Relaxed structures: Nb2SnO6

Hydrostatic pressure was applied to Nb2SnO6. The atoms and the lattice relaxed at each pressure.

Nb2SnO6 (P-3m1), unstable to distortion according to a learned potential, relaxed in r2SCAN (VASP):
{"group": "P-3m1", "cell": {"a": 3.623, "c": 9.058}, "sites": [["Nb", "2d", "1/3", "2/3", 0.8422], ["O", "2c", 0, 0, 0.1964], ["O", "2d", "1/3", "2/3", 0.0805], ["O", "2d", "1/3", "2/3", 0.6327], ["Sn", "1b", 0, 0, 0.5]]}

Nb2SnO6 (P-3m1), at 2 GPa, relaxed in r2SCAN (VASP):
{"group": "P-3m1", "cell": {"a": 3.613, "c": 8.994}, "sites": [["Nb", "2d", "1/3", "2/3", 0.8414], ["O", "2c", 0, 0, 0.1989], ["O", "2d", "1/3", "2/3", 0.0809], ["O", "2d", "1/3", "2/3", 0.6306], ["Sn", "1b", 0, 0, 0.5]]}

Nb2SnO6 (P-3m1), at 2 GPa, relaxed in PBEsol (Quantum ESPRESSO):
{"group": "P-3m1", "cell": {"a": 3.601, "c": 8.916}, "sites": [["Nb", "2d", "1/3", "2/3", 0.8414], ["O", "2c", 0, 0, 0.2002], ["O", "2d", "1/3", "2/3", 0.0812], ["O", "2d", "1/3", "2/3", 0.6286], ["Sn", "1b", 0, 0, 0.5]]}

Nb2SnO6 (P-3m1), at 4 GPa, relaxed in r2SCAN (VASP):
{"group": "P-3m1", "cell": {"a": 3.604, "c": 8.931}, "sites": [["Nb", "2d", "1/3", "2/3", 0.8406], ["O", "2c", 0, 0, 0.2014], ["O", "2d", "1/3", "2/3", 0.0812], ["O", "2d", "1/3", "2/3", 0.6284], ["Sn", "1b", 0, 0, 0.5]]}

Nb2SnO6 (P-3m1), at 4 GPa, relaxed in PBEsol (Quantum ESPRESSO):
{"group": "P-3m1", "cell": {"a": 3.592, "c": 8.854}, "sites": [["Nb", "2d", "1/3", "2/3", 0.8406], ["O", "2c", 0, 0, 0.2028], ["O", "2d", "1/3", "2/3", 0.0816], ["O", "2d", "1/3", "2/3", 0.6264], ["Sn", "1b", 0, 0, 0.5]]}

Nb2SnO6 (P-3m1), at 6 GPa, relaxed in r2SCAN (VASP):
{"group": "P-3m1", "cell": {"a": 3.594, "c": 8.869}, "sites": [["Nb", "2d", "1/3", "2/3", 0.8399], ["O", "2c", 0, 0, 0.204], ["O", "2d", "1/3", "2/3", 0.0816], ["O", "2d", "1/3", "2/3", 0.6261], ["Sn", "1b", 0, 0, 0.5]]}

Nb2SnO6 (P-3m1), at 6 GPa, relaxed in PBEsol (Quantum ESPRESSO):
{"group": "P-3m1", "cell": {"a": 3.582, "c": 8.795}, "sites": [["Nb", "2d", "1/3", "2/3", 0.8399], ["O", "2c", 0, 0, 0.2056], ["O", "2d", "1/3", "2/3", 0.0819], ["O", "2d", "1/3", "2/3", 0.6241], ["Sn", "1b", 0, 0, 0.5]]}
